Monoclinic Ga2Al6P6BiSb from first principles

This crystal was built from GaAl3P3Sb (P3m1; itself made from AlP by substitution) by replacing 50% of the Sb by Bi in an ordered pattern.

Method
r2SCAN: meta-GGA DFT (VASP), gave the structure
PBEsol: plane-wave DFT (VASP), relaxed for itself
SevenNet-l3i5: machine-learned potential, relaxed for itself

Computing times, on virtual CPUs of a shared Intel Xeon server
Method | k-points | One run
r2SCAN (VASP) | 8×8×8 | 6.3 min on 16 CPUs
PBEsol (VASP) | 8×8×8 | 2.9 min on 16 CPUs
MGGAC (VASP) | 8×8×8 | 4.9 min on 12 CPUs
SevenNet-l3i5 | n/a | under 1 s on 1 CPU
One run is the wall time to compute the 16-atom cell from scratch, at fixed geometry with those k-points, plus any analysis of its bands, orbitals and charges, which differs between methods.

The formation energy's elemental references include orthorhombic P. The density of states is a broadened average over interpolated bands, and can be 20% or more from the value at the Fermi level itself.

Structure
The crystal is monoclinic (Cm). Its primitive cell in extended XYZ format, in Å:
16
Lattice="-3.9837 0 0 0 6.9024 0.0006 1.9919 -3.4524 -13.2094" pbc="T T T"
Al 0 -2.327 -12.929
Al -1.992 1.175 -12.917
Al 0 4.608 -6.686
Al -1.992 1.146 -6.681
Al -1.992 3.451 -3.6
Al 0 0.001 -3.54
P 0 -2.308 -10.559
P -1.992 1.152 -10.554
P -1.992 3.451 -7.414
P 0 0.002 -7.426
P 0 4.611 -4.301
P -1.992 1.143 -4.291
Ga -1.992 3.448 -9.798
Ga 0 -0.004 -9.81
Bi -1.992 3.449 -0.9
Sb 0 0.001 -0.87

Properties
Property | Method and value
Formation energy (eV/atom) | r2SCAN gives −0.440, PBEsol gives −0.305, SevenNet-l3i5 gives −0.371
Volume per atom (Å³) | r2SCAN gives 22.70, PBEsol gives 22.56, SevenNet-l3i5 gives 23.11
Bulk modulus (GPa) | SevenNet-l3i5 gives 63
Density of states within 0.4 eV of E_F (states/eV per atom) | r2SCAN gives 0.07, PBEsol gives 0.13

It has no band gap in r2SCAN. MGGAC in the program VASP disagrees on the band gap, giving 0.36 eV.

Stability
At 0 K, SevenNet-l3i5 finds no imaginary vibration in a supercell of 64 atoms.